Relaxed structures: Ba4OBr6

A uniaxial stress strained Ba4OBr6 along [0001]. Positive strain is tensile. Indices refer to the conventional cell of the ordered crystal (P63mc). The atoms and the rest of the lattice relaxed, so that the only stress is the imposed one.

Ba4OBr6 (P63mc), relaxed in PBE (VASP):
{"group": "P6_3mc", "cell": {"a": 10.511, "c": 8.077}, "sites": [["Ba", "2b", "1/3", "2/3", 0.4191], ["Ba", "6c", 0.1993, 0.3986, 0.0013], ["Br", "6c", 0.064, 0.532, 0.7097], ["Br", "6c", 0.1434, 0.2867, 0.3908], ["O", "2b", "1/3", "2/3", 0.1012]]}

Ba4OBr6 (P63mc), -0.75% uniaxial strain along [0001], relaxed in PBE (VASP):
{"group": "P6_3mc", "cell": {"a": 10.533, "c": 8.016}, "sites": [["Ba", "2b", "1/3", "2/3", 0.4198], ["Ba", "6c", 0.1994, 0.3987, 0.0004], ["Br", "6c", 0.0631, 0.5315, 0.7093], ["Br", "6c", 0.1434, 0.2867, 0.392], ["O", "2b", "1/3", "2/3", 0.1005]]}

Ba4OBr6 (P63mc), -1.5% uniaxial strain along [0001], relaxed in PBE (VASP):
{"group": "P6_3mc", "cell": {"a": 10.555, "c": 7.956}, "sites": [["Ba", "2b", "1/3", "2/3", 0.4206], ["Ba", "6c", 0.1994, 0.3988, 0.9995], ["Br", "6c", 0.0621, 0.5311, 0.709], ["Br", "6c", 0.1434, 0.2867, 0.3933], ["O", "2b", "1/3", "2/3", 0.0997]]}

Ba4OBr6 (P63mc), -2.25% uniaxial strain along [0001], relaxed in PBE (VASP):
{"group": "P6_3mc", "cell": {"a": 10.578, "c": 7.895}, "sites": [["Ba", "2b", "1/3", "2/3", 0.4213], ["Ba", "6c", 0.1995, 0.3989, 0.9985], ["Br", "6c", 0.0612, 0.5306, 0.7086], ["Br", "6c", 0.1434, 0.2867, 0.3947], ["O", "2b", "1/3", "2/3", 0.0988]]}

Ba4OBr6 (P63mc), -2.25% uniaxial strain along [0001], other dimensions held, relaxed in PBE (VASP):
{"group": "P6_3mc", "cell": {"a": 10.511, "c": 7.895}, "sites": [["Ba", "2b", "1/3", "2/3", 0.4211], ["Ba", "6c", 0.1991, 0.3981, 0.9989], ["Br", "6c", 0.0608, 0.5304, 0.7084], ["Br", "6c", 0.1426, 0.2853, 0.3945], ["O", "2b", "1/3", "2/3", 0.099]]}
